RbRhSe2 (R-3m)

The starting structure is a calculated one, made by putting other elements into a structure from the Materials Project or the Crystallography Open Database and relaxing it with the learned potential PET-OMat.

Method
The geometry is from r2SCAN (VASP, 450 eV cutoff) under symmetry constraints. Single-point runs followed with G0W0@HSE06 (VASP).

Computing times, on virtual CPUs of a shared Intel Xeon server
Method | k-points | One run
r2SCAN (VASP) | 9×9×9 | not given
r2SCAN-L (VASP) | 9×9×9 | not given
mBJ (VASP) | 9×9×9 | not given
MN15 (VASP) | 5×5×5 | not given
HSE06 (VASP) | 5×5×5 | not given
G0W0@HSE06 (VASP) | 4×4×4 | not given
evGW0@r2SCAN (VASP) | 4×4×4 | not given
PBEsol+DMFT (w2dynamics) | 10×10×10 | 5.2 min on 8 CPUs
One run is the wall time to compute the 4-atom cell from scratch, at fixed geometry with those k-points, plus any analysis of its bands, orbitals and charges, which differs between methods. DMFT's k-points and times are for primitive cells, which can have fewer atoms, and one run covers its bands and all the iterations of its loop.

The G0W0@HSE06 k-mesh misses a band edge, which was reached by a step of 0.37 eV along the r2SCAN bands. A mobility here is the drift mobility that phonons alone allow, with no impurities, defects or alloy disorder; a Hall mobility can be 0.6 to 2 times that. It is from the Boltzmann equation at the r2SCAN geometry, with bands fitted to a separate HSE06 run and spin–orbit coupling added. The phonons and couplings are PBEsol's, as the program for them takes no meta-GGA. The phonons are adjusted to match the speeds of sound and zone-centre vibrations of r2SCAN (VASP), and PBEsol's permittivity is lowered by a rule tuned to measured ones. In tests with r2SCAN the mobility was 0.7 to 1.2 times the highest measured one for the purest crystals (Si, Ge, GaAs and InP). Across 33 crystals this ratio was typically 1.3, as it was with PBEsol, and between 0.8 and 5 in four cases out of five. A change of under about 10% can be numerical.

Structure
The crystal is trigonal, R-3m (No. 166, hexagonal axes), with a = 3.880 Å, c = 22.192 Å. Its sites are Se 6c (0, 0, 0.2207); Rb 3a (0, 0, 0); Rh 3b (0, 0, 1/2).

Properties
Property | r2SCAN | G0W0@HSE06
Band gap (eV) | 1.03 | 1.88
Formation energy (eV/atom) | −0.842 | n/a
Volume per atom (Å³) | 24.11 | n/a
Electron mobility at 300 K (mean over directions), in cm²/(V s) | 255 | n/a

In r2SCAN the gap is indirect; the valence edge is mainly Rh d and Se p; the conduction edge is mainly Rh d. The self-consistent evGW0@r2SCAN in the program VASP gives a band gap of 1.52 eV. MN15 typically makes a semiconductor's gap 1.1 eV too wide. The hybrid MN15 in the program VASP disagrees on the band gap, giving 3.14 eV. Dynamical mean-field theory (PBEsol+DMFT in w2dynamics; U = 4.5 eV and J = 0.67 eV on Rh d; a static U of 3 eV on Se p) describes the paramagnet at 600 K. Such results depend on U and J, and a gap is typically 0.6 eV off. The paramagnet is an insulator, whose states are 43% Rh d just below the gap and 45% just above. It has a gap of about 1.2 eV and no large unscreened d moment.

Stability
At 0 K, r2SCAN finds no imaginary vibration at the zone centre.